Relaxed structures from a DFT study of SiGe (F-43m) with B on 6.25% of the Si sites (1.5×10²¹ cm⁻³); ordered alloy, periodic array of neutral dopants, at the undoped r2SCAN lattice

They can include metastable forms, forms that only their symmetry keeps from distorting, and reference structures, such as a clean host or a free molecule. Many lattices were held, and may come from another functional.

A doped cell (Ge16BSi15), relaxed in r2SCAN on the undoped crystal's lattice:
{"group": "I-43m", "cell": {"a": 11.094}, "sites": [["B", "2a", 0, 0, 0], ["Ge", "8c", 0.1121, 0.1121, 0.8879], ["Ge", "24g", 0.1253, 0.3733, 0.6267], ["Si", "6b", 0, 0, 0.5], ["Si", "24g", 0.0011, 0.2462, 0.7538]]}
